Trigonal InAlO3 from first principles

The starting structure is that of In2O3 (R-3c), with 1/2 of the In replaced by Al in one ordered arrangement.

Our DFT code relaxed the cell in PBE, with our DFT code's soft PAW datasets, plane waves to 420 eV, Gaussian smearing of 0.02 eV. That geometry also served for G0W0@PBE (VASP). A copy was also relaxed with the machine-learned potential MACE-MPA-0 and r2SCAN (our DFT code).

Computing times, on virtual CPUs of a shared Intel Xeon (Granite Rapids) server
Method | k-points | One run
PBE (our DFT code) | 6×6×6 | 36 s on 1 CPU
r2SCAN (our DFT code) | 6×6×6 | 24 s on 1 CPU
PBE0 (our DFT code) | 3×3×3 | 44 s on 1 CPU
G0W0@PBE (VASP) | 3×3×3 | not given
MACE-MPA-0 | n/a | under 1 s on 1 CPU
One run is the wall time to compute the 10-atom cell from scratch, at fixed geometry with those k-points, plus any analysis of its bands, orbitals and charges, which differs between methods.

The G0W0@PBE gap is rough, as its k-mesh is coarse.

The crystal is trigonal (R32). Its primitive cell in extended XYZ format, in Å:
10
Lattice="2.6188 1.512 4.5875 -2.6188 1.512 4.5875 0 -3.024 4.5875" pbc="T T T"
O 0.887 1.536 6.881
O 0.887 -1.536 6.881
O -1.774 0 6.881
O 1.912 0.287 4.587
O -1.204 1.512 4.587
O -0.707 -1.799 4.587
Al 0 0 1.418
Al 0 0 12.344
In 0 0 5.401
In 0 0 8.361

Al has 6 O at 1.94 to 2.00 Å; In has 6 O at 2.10 to 2.31 Å.

Property | PBE | G0W0@PBE | MACE-MPA-0 | r2SCAN
Band gap (eV) | 2.34 | 3.97 | n/a | 3.25
Formation energy (eV/atom) | −2.165 | n/a | −2.356 | −2.476
Volume per atom (Å³) | 10.90 | n/a | 10.85 | 10.54
Bulk modulus (GPa) | 186 | n/a | 186 | 213
Harmonic-mean electron mass (m_e) | 0.253 | n/a | n/a | 0.291
Shear modulus (GPa) | 84 | n/a | 86 | 97
Debye temperature from elasticity (K) | 571 | n/a | 579 | 610
Highest TO phonon at Γ (cm⁻¹) | 649 | n/a | 655 | 693

In PBE the gap is indirect; the valence edge is mainly O p; the conduction edge is mainly In s and O s.

At 0 K, PBE finds no imaginary vibration at the zone centre.